Relaxed structures: In2TeP

Hydrostatic pressure was applied to In2TeP. The atoms and the lattice relaxed at each pressure.

In2TeP (Imma), unstable to distortion according to a learned potential, relaxed in r2SCAN+D3(BJ) (VASP):
{"group": "Imma", "cell": {"a": 6.959, "b": 7.111, "c": 8.674}, "sites": [["In", "8g", 0.25, 0.0266, 0.75], ["P", "4e", 0, 0.25, 0.8991], ["Te", "4e", 0, 0.25, 0.4099]]}

In2TeP (Imma), unstable to distortion according to a learned potential, relaxed in PBE+D3(BJ) (VASP):
{"group": "Imma", "cell": {"a": 6.944, "b": 7.114, "c": 8.384}, "sites": [["In", "8g", 0.25, 0.027, 0.75], ["P", "4e", 0, 0.25, 0.9114], ["Te", "4e", 0, 0.25, 0.4181]]}

In2TeP (Imma), at 2 GPa, relaxed in r2SCAN+D3(BJ) (VASP):
{"group": "Imma", "cell": {"a": 6.904, "b": 7.06, "c": 8.307}, "sites": [["In", "8g", 0.25, 0.027, 0.75], ["P", "4e", 0, 0.25, 0.9079], ["Te", "4e", 0, 0.25, 0.414]]}

In2TeP (Imma), at 2 GPa, relaxed in PBE+D3(BJ) (VASP):
{"group": "Imma", "cell": {"a": 6.883, "b": 7.056, "c": 8.098}, "sites": [["In", "8g", 0.25, 0.0272, 0.75], ["P", "4e", 0, 0.25, 0.9189], ["Te", "4e", 0, 0.25, 0.4213]]}

In2TeP (Imma), at 2 GPa, relaxed in LDA (CP2K):
{"group": "Imma", "cell": {"a": 6.821, "b": 6.982, "c": 8.153}, "sites": [["In", "8g", 0.25, 0.0273, 0.75], ["P", "4e", 0, 0.25, 0.9161], ["Te", "4e", 0, 0.25, 0.4195]]}

In2TeP (Imma), at 4 GPa, relaxed in r2SCAN+D3(BJ) (VASP):
{"group": "Imma", "cell": {"a": 6.855, "b": 7.014, "c": 8.07}, "sites": [["In", "8g", 0.25, 0.0273, 0.75], ["P", "4e", 0, 0.25, 0.9139], ["Te", "4e", 0, 0.25, 0.4164]]}

In2TeP (Imma), at 4 GPa, relaxed in PBE+D3(BJ) (VASP):
{"group": "Imma", "cell": {"a": 6.83, "b": 7.004, "c": 7.902}, "sites": [["In", "8g", 0.25, 0.0272, 0.75], ["P", "4e", 0, 0.25, 0.9242], ["Te", "4e", 0, 0.25, 0.4237]]}

In2TeP (Imma), at 4 GPa, relaxed in LDA (CP2K):
{"group": "Imma", "cell": {"a": 6.775, "b": 6.939, "c": 7.951}, "sites": [["In", "8g", 0.25, 0.0275, 0.75], ["P", "4e", 0, 0.25, 0.9215], ["Te", "4e", 0, 0.25, 0.4217]]}

In2TeP (Imma), at 6 GPa, relaxed in r2SCAN+D3(BJ) (VASP):
{"group": "Imma", "cell": {"a": 6.809, "b": 6.971, "c": 7.898}, "sites": [["In", "8g", 0.25, 0.0274, 0.75], ["P", "4e", 0, 0.25, 0.9186], ["Te", "4e", 0, 0.25, 0.4186]]}

In2TeP (Imma), at 6 GPa, relaxed in PBE+D3(BJ) (VASP):
{"group": "Imma", "cell": {"a": 6.781, "b": 6.958, "c": 7.755}, "sites": [["In", "8g", 0.25, 0.0273, 0.75], ["P", "4e", 0, 0.25, 0.9284], ["Te", "4e", 0, 0.25, 0.4255]]}

In2TeP (Imma), at 6 GPa, relaxed in LDA (CP2K):
{"group": "Imma", "cell": {"a": 6.732, "b": 6.899, "c": 7.799}, "sites": [["In", "8g", 0.25, 0.0276, 0.75], ["P", "4e", 0, 0.25, 0.9258], ["Te", "4e", 0, 0.25, 0.4235]]}

In2TeP (Imma), at 8 GPa, relaxed in r2SCAN+D3(BJ) (VASP):
{"group": "Imma", "cell": {"a": 6.77, "b": 6.932, "c": 7.76}, "sites": [["In", "8g", 0.25, 0.0272, 0.75], ["P", "4e", 0, 0.25, 0.9219], ["Te", "4e", 0, 0.25, 0.4205]]}

In2TeP (Imma), at 8 GPa, relaxed in PBE+D3(BJ) (VASP):
{"group": "Imma", "cell": {"a": 6.738, "b": 6.916, "c": 7.64}, "sites": [["In", "8g", 0.25, 0.0275, 0.75], ["P", "4e", 0, 0.25, 0.9318], ["Te", "4e", 0, 0.25, 0.4274]]}

In2TeP (Imma), at 8 GPa, relaxed in LDA (CP2K):
{"group": "Imma", "cell": {"a": 6.692, "b": 6.862, "c": 7.677}, "sites": [["In", "8g", 0.25, 0.0277, 0.75], ["P", "4e", 0, 0.25, 0.9293], ["Te", "4e", 0, 0.25, 0.4251]]}
